Computed properties of CrNbAs2Cl2 (P-6m2)

This crystal was modelled from CrTaAs2Cl2 (P-6m2; itself made from NbSe2 by substitution) by replacing Ta by Nb.

rev-vdW-DF2: plane-wave DFT (VASP), gave the structure
r2SCAN: meta-GGA DFT (GPAW), at the rev-vdW-DF2 geometry

Computing times, on virtual CPUs of a shared server
Method | k-points | One run
rev-vdW-DF2 (VASP) | 12×12×1 | not given
r2SCAN (GPAW) | 12×12×1 | 13 min on 6 CPUs
One run is the wall time to compute the 12-atom cell from scratch, at fixed geometry with those k-points, plus any analysis of its bands, orbitals and charges, which differs between methods.

A machine-learned potential finds that this structure, once disturbed, distorts and gains at least 8 meV per atom. The density of states is a broadened average over interpolated bands, and can be 20% or more from the value at the Fermi level itself. The properties listed below are for a state with no moment on Cr.

Property | rev-vdW-DF2 | r2SCAN
Formation energy (eV/atom) | −0.488 | n/a
Volume per atom (Å³) | 18.88 | n/a
Density of states within 0.4 eV of E_F (states/eV per atom) | 0.38 | 0.29

It has no band gap in rev-vdW-DF2.

The crystal is hexagonal (P-6m2). Its primitive cell in POSCAR format:
CrNbAs2Cl2
1.0
3.1039 0 0
-1.552 2.6881 0
0 0 27.1553
Cl Cr As Nb
4 2 4 2
Direct
0.6667 0.3333 0.8046
0.6667 0.3333 0.1954
0 0 0.4339
0 0 0.5661
0 0 0.2494
0 0 0.7506
0.3333 0.6667 0.9249
0.6667 0.3333 0.6874
0.6667 0.3333 0.3126
0.3333 0.6667 0.0751
0 0 0
0.3333 0.6667 0.5